Relaxed structures: TaAg3

Films of TaAg3 with (111) faces were cut to different thicknesses. Each has the bulk's composition, and bare surfaces. The in-plane lattice was held at the bulk's, and all atoms relaxed.

The (111) surface of TaAg3 (Pm-3m), 4.8 Å film, relaxed in PBE (VASP):
8
Lattice="5.8916 0 0 -2.9458 5.1022 0 0 0 15.4038" pbc="T T F"
Ag 1.505 0.869 6.182
Ag 4.387 0.869 6.182
Ag 2.946 3.365 6.182
Ta 0 3.401 7.142
Ta 0 0 8.261
Ag 2.946 0.037 9.222
Ag 1.505 2.533 9.222
Ag 4.387 2.533 9.222

The (111) surface of TaAg3 (Pm-3m), 7.2 Å film, relaxed in PBE (VASP):
12
Lattice="5.8916 0 0 -2.9458 5.1022 0 0 0 17.8077" pbc="T T F"
Ag 1.473 0.851 6.542
Ag 4.418 0.851 6.542
Ag 2.946 3.401 6.542
Ta 0 3.401 6.647
Ta 0 0 8.904
Ag 2.946 0 8.904
Ag -1.473 2.551 8.904
Ag 1.473 2.551 8.904
Ta 2.946 1.701 11.16
Ag 0 1.701 11.265
Ag -1.472 4.252 11.265
Ag 1.472 4.252 11.265

The (111) surface of TaAg3 (Pm-3m), 9.6 Å film, relaxed in PBE (VASP):
16
Lattice="5.8916 0 0 -2.9458 5.1022 0 0 0 20.2115" pbc="T T F"
Ag 1.498 0.865 6.171
Ag 4.394 0.865 6.171
Ag 2.946 3.373 6.171
Ta 0 3.401 6.902
Ta 0 0 8.314
Ag 2.946 0.091 9.027
Ag 1.552 2.505 9.027
Ag 4.34 2.505 9.027
Ag 0 1.61 11.184
Ag -1.552 4.297 11.184
Ag 1.552 4.297 11.184
Ta 2.946 1.701 11.897
Ta 0 3.401 13.309
Ag 1.448 0.836 14.041
Ag 4.444 0.836 14.041
Ag 2.946 3.43 14.041
